Orthorhombic MgTaPt6 from first principles

MgTaPt6 was derived from TaPd3 (I4/mmm) by replacing Pd by Pt, then replacing 50% of the Ta by Mg in an ordered pattern.

Structure relaxed by r2SCAN in our DFT code. Relaxed separately: the hybrid HSE06 (our DFT code), PBEsol (our DFT code) and the machine-learned potential PET-MAD-S 1.6.

Computing times, on virtual CPUs of a shared AMD EPYC server
Method | k-points | One run
r2SCAN (our DFT code) | 8×8×7 | 66 s on 1 CPU
r2SCAN (VASP) | 8×8×7 | not given
PBEsol (our DFT code) | 8×8×7 | 45 s on 1 CPU
r2SCAN (Quantum ESPRESSO) | 8×8×7 | not given
HSE06 (our DFT code) | 7×7×6 | 54 s on 6 CPUs
PET-MAD-S 1.6 | n/a | under 1 s on 1 CPU
One run is the wall time to compute the 8-atom cell from scratch, at fixed geometry with those k-points, plus any analysis of its bands, orbitals and charges, which differs between methods.

HSE06 tends to make a metal's bands too wide and its moments too large, so a GGA is often nearer to measurement. The density of states is a broadened average over interpolated bands, and can be 20% or more from the value at the Fermi level itself.

The crystal is orthorhombic (Cmmm). Its primitive cell in extended XYZ format, in Å:
8
Lattice="-1.9718 1.9718 3.9966 1.9718 -1.9718 3.9966 3.9327 3.9327 0" pbc="T T T"
Pt 0 0 3.997
Pt 1.966 1.966 0
Pt 0.004 1.976 1.998
Pt 3.928 1.957 1.998
Pt 1.976 0.004 1.998
Pt 1.957 3.928 1.998
Mg 0 0 0
Ta 1.966 1.966 3.997

Property | r2SCAN | HSE06 | PBEsol | PET-MAD-S 1.6
Formation energy (eV/atom) | −0.638 | −0.719 | −0.597 | −0.673
Volume per atom (Å³) | 15.50 | 15.41 | 15.28 | 15.51
Bulk modulus (GPa) | n/a | 241 | 247 | 194
Density of states within 0.4 eV of E_F (states/eV per atom) | 0.79 | 0.61 | 0.85 | n/a
Shear modulus (GPa) | n/a | 95 | 99 | 91
Debye temperature from elasticity (K) | n/a | 304 | 310 | 296

It has no band gap in r2SCAN, and the states at the Fermi level are mainly Pt d. It has none in HSE06 either. The force field EAM disagrees on the shear modulus, giving 31 GPa. VdW-DF2 in the program VASP disagrees on the volume per atom, giving 17.29 Å³.

At 0 K, r2SCAN finds no imaginary vibration at the zone centre, though vdW-DF2 in the program VASP finds a vibration that is very soft or unstable.